Relaxed structures: HfZrCN

One point defect at a time was put into HfZrCN: N vacancy; Hf vacancy; C interstitial. The perfect cell has 28 atoms. Its lattice was held, and the atoms relaxed.

A neutral C interstitial in HfZrCN (R3m), 28-atom cell, relaxed in PBEsol (Quantum ESPRESSO):
29
Lattice="3.2411 3.7425 5.2985 -1.6206 4.6782 -5.2985 -4.8617 0.9356 5.2985" pbc="T T T"
Hf -1.682 4.713 -1.356
N -0.111 5.626 -0.128
N -1.656 2.846 -0.037
N -3.282 5.597 -0.05
Zr 1.36 6.66 1.102
Zr -1.692 1 1.346
Zr -3.306 3.701 1.299
Zr -0.034 3.793 1.324
Zr -4.877 6.551 1.328
Zr -1.72 6.569 1.285
C -0.026 1.9 2.636
C -5.015 4.502 2.642
C -1.67 4.706 2.615
C -3.295 7.506 2.63
C -0.068 7.506 2.608
C -3.181 1.855 2.729
C 1.704 4.89 2.653
Hf -1.636 2.841 3.93
Hf 1.576 2.846 3.883
Hf -3.263 5.613 3.911
Hf -0.065 5.65 3.904
Hf -1.644 8.423 3.913
Hf -4.781 2.793 4.241
N -1.668 6.552 5.068
N -0.031 3.786 5.23
N -3.21 3.8 5.313
N 3.166 3.772 5.269
Zr -1.619 4.757 6.599
C -2.03 6.784 7.576
